Relaxed structures: LuTaO4

Superlattices of LuTaO4 and LuNbO4 were built with (001) interfaces. Each has n planes of Ta and then n of Nb, and n was varied. Each stands free: its atoms and lattice relaxed, so the two kinds of layer share one in-plane lattice. The two pure crystals are given unstrained, in the same structure.

LuTaO4 (C2/c), relaxed in HSE06:
{"group": "C2/c", "cell": {"a": 6.912, "b": 10.855, "c": 5.022, "beta": 130.78}, "sites": [["Lu", "4e", 0, 0.1322, 0.75], ["O", "8f", 0.1594, 0.2899, 0.16], ["O", "8f", 0.2442, 0.4685, 0.718], ["Ta", "4e", 0, 0.3983, 0.25]]}

Lu2TaNbO8 (C2), 1 + 1 superlattice, relaxed in HSE06:
{"group": "C2", "cell": {"a": 6.939, "b": 10.856, "c": 5.028, "beta": 131.17}, "sites": [["Lu", "2a", 0, 0.8695, 0], ["Lu", "2b", 0, 0.1305, 0.5], ["Nb", "2b", 0, 0.6055, 0.5], ["O", "4c", 0.16, 0.7097, 0.4097], ["O", "4c", 0.16, 0.2895, 0.9104], ["O", "4c", 0.2418, 0.5316, 0.9606], ["O", "4c", 0.2497, 0.9677, 0.5338], ["Ta", "2a", 0, 0.3974, 0]]}

Lu2TaNbO8 (C2), 1 + 1 superlattice, relaxed in PBEsol:
{"group": "C2", "cell": {"a": 6.904, "b": 10.782, "c": 5.016, "beta": 131.26}, "sites": [["Lu", "2a", 0, 0.1304, 0], ["Lu", "2b", 0, 0.8697, 0.5], ["Nb", "2a", 0, 0.6058, 0], ["O", "4c", 0.1615, 0.7117, 0.9092], ["O", "4c", 0.1616, 0.2875, 0.4113], ["O", "4c", 0.244, 0.5308, 0.4644], ["O", "4c", 0.2487, 0.9685, 0.031], ["Ta", "2b", 0, 0.397, 0.5]]}

Lu2TaNbO8 (C2), 1 + 1 superlattice, relaxed in r2SCAN:
{"group": "C2", "cell": {"a": 6.957, "b": 10.831, "c": 5.037, "beta": 131.51}, "sites": [["Lu", "2a", 0, 0.1298, 0], ["Lu", "2b", 0, 0.8703, 0.5], ["Nb", "2a", 0, 0.6075, 0], ["O", "4c", 0.1624, 0.2882, 0.4127], ["O", "4c", 0.1626, 0.7112, 0.91], ["O", "4c", 0.2444, 0.5315, 0.4609], ["O", "4c", 0.2485, 0.9677, 0.0349], ["Ta", "2b", 0, 0.3954, 0.5]]}

Lu2TaNbO8 (P-1), 2 + 2 superlattice, relaxed in PBEsol:
{"group": "P-1", "cell": {"a": 6.4, "b": 6.401, "c": 7.551, "alpha": 91.18, "beta": 91.18, "gamma": 114.75}, "sites": [["Lu", "2i", 0.0043, 0.7453, 0.8745], ["Lu", "2i", 0.4934, 0.7562, 0.6244], ["Nb", "2i", 0.4799, 0.2704, 0.8755], ["O", "2i", 0.0763, 0.1411, 0.859], ["O", "2i", 0.1078, 0.1684, 0.3913], ["O", "2i", 0.1182, 0.5441, 0.6701], ["O", "2i", 0.2073, 0.6297, 0.0788], ["O", "2i", 0.2942, 0.8683, 0.4187], ["O", "2i", 0.3796, 0.9572, 0.8303], ["O", "2i", 0.3916, 0.3277, 0.1082], ["O", "2i", 0.4169, 0.3572, 0.6421], ["Ta", "2i", 0.0215, 0.229, 0.6255]]}

Lu2TaNbO8 (P-1), 2 + 2 superlattice, relaxed in r2SCAN:
{"group": "P-1", "cell": {"a": 6.436, "b": 6.437, "c": 7.55, "alpha": 91.16, "beta": 91.15, "gamma": 114.59}, "sites": [["Lu", "2i", 0.0036, 0.7459, 0.8744], ["Lu", "2i", 0.4941, 0.7554, 0.6244], ["Nb", "2i", 0.4817, 0.2684, 0.8755], ["O", "2i", 0.0731, 0.1394, 0.857], ["O", "2i", 0.1092, 0.1714, 0.3934], ["O", "2i", 0.1191, 0.5435, 0.6695], ["O", "2i", 0.2072, 0.6285, 0.0794], ["O", "2i", 0.2938, 0.8692, 0.4181], ["O", "2i", 0.3785, 0.9568, 0.8308], ["O", "2i", 0.3901, 0.3246, 0.1064], ["O", "2i", 0.4198, 0.3585, 0.6439], ["Ta", "2i", 0.0198, 0.2305, 0.6255]]}
